Relaxed structures: TiTaSi4

Films of TiTaSi4 with (010) faces were cut to different thicknesses. Each has the bulk's composition, and bare surfaces. Indices refer to the conventional cell of the ordered crystal (Amm2). The in-plane lattice was held at the bulk's, and all atoms relaxed.

The (010) surface of TiTaSi4 (Amm2), 3.5 Å film, relaxed in r2SCAN:
12
Lattice="3.5786 0 0 0 13.7088 0 0 0 14.7638" pbc="T T F"
Si 1.789 13.305 5.633
Si 0 1.121 5.995
Si 0 9.703 6.552
Ti 1.789 7.823 6.784
Si 1.789 3.641 6.945
Ta 0 12.387 7.331
Ta 0 5.533 7.432
Si 1.789 10.495 7.819
Ti 1.789 0.969 7.98
Si 0 2.849 8.212
Si 0 7.976 8.769
Si 1.789 6.451 9.131

The (010) surface of TiTaSi4 (Amm2), 5.3 Å film, relaxed in r2SCAN:
18
Lattice="3.5786 0 0 0 13.7088 0 0 0 16.5277" pbc="T T F"
Si 0 0.765 6.374
Si 1.789 12.955 6.367
Si 1.789 3.476 6.526
Si 0 10.193 6.52
Ti 1.789 8.248 6.591
Ta 0 5.421 6.683
Ti 1.789 1.371 8.264
Si 0 3.364 8.264
Si 1.789 6.172 8.264
Si 0 7.813 8.264
Si 1.789 10.264 8.264
Ta 0 12.279 8.264
Ta 0 5.421 9.845
Ti 1.789 8.248 9.937
Si 1.789 3.476 10.002
Si 0 10.193 10.008
Si 0 0.765 10.154
Si 1.789 12.955 10.161

The (010) surface of TiTaSi4 (Amm2), 7.1 Å film, relaxed in r2SCAN:
24
Lattice="3.5786 0 0 0 13.7088 0 0 0 18.2915" pbc="T T F"
Si 1.789 12.93 6.199
Si 0 0.713 6.27
Si 1.789 3.574 6.515
Si 0 10.133 6.525
Ti 1.789 8.172 6.682
Ta 0 5.519 6.777
Ti 1.789 1.395 8.159
Si 0 3.407 8.214
Si 1.789 10.238 8.228
Ta 0 12.271 8.176
Si 1.789 6.142 8.425
Si 0 7.76 8.383
Si 0 0.905 9.909
Si 1.789 12.996 9.866
Si 1.789 3.384 10.064
Ta 0 5.416 10.116
Ti 1.789 8.249 10.133
Si 0 10.261 10.078
Ta 0 12.373 11.514
Ti 1.789 1.317 11.609
Si 0 3.278 11.766
Si 1.789 10.428 11.777
Si 0 7.568 12.021
Si 1.789 6.076 12.093
